Orthorhombic SrMg5Ga2 from first principles

This crystal was modelled from BaMg5Ga2 (Immm) by replacing Ba by La, then replacing La by Sr.

How was it computed?
The geometry is from r2SCAN (VASP, 450 eV cutoff) under symmetry constraints. Values from the machine-learned potential PET-OMAD-S follow a separate relaxation.

Computing times, on virtual CPUs of a shared Intel Xeon server
Method | k-points | One run
r2SCAN (VASP) | 9×9×9 | not given
r2SCAN (GPAW) | 9×9×9 | 8.6 min on 8 CPUs
TM (VASP) | 9×9×9 | not given
PET-OMAD-S | n/a | under 1 s on 1 CPU
One run is the wall time to compute the 8-atom cell from scratch, at fixed geometry with those k-points, plus any analysis of its bands, orbitals and charges, which differs between methods.

The density of states is a broadened average over interpolated bands, and can be 20% or more from the value at the Fermi level itself.

Where are the atoms?
The crystal is orthorhombic (Immm). Its primitive cell in extended XYZ format, in Å:
8
Lattice="-2.2158 4.0981 5.2571 2.2158 -4.0981 5.2571 2.2158 4.0981 -5.2571" pbc="T T T"
Mg 0 4.098 0
Mg 0 1.492 3.592
Mg 2.216 2.606 1.666
Mg 2.216 2.606 -1.666
Mg 0 1.492 6.923
Ga 2.216 0 2.531
Ga 0 4.098 2.726
Sr 0 0 0

What is known of its stability?
At 0 K, PET-OMAD-S finds no imaginary vibration in a supercell of 64 atoms.

What does the calculation predict?
Method | Formation energy (eV/atom) | Volume per atom (Å³) | Bulk modulus (GPa) | Density of states at E_F (states/eV per atom)
r2SCAN | −0.247 | 23.87 | n/a | 0.36
PET-OMAD-S | −0.214 | 23.61 | 37 | n/a

It has no band gap in r2SCAN, and the states at the Fermi level are mainly Ga p and Mg p.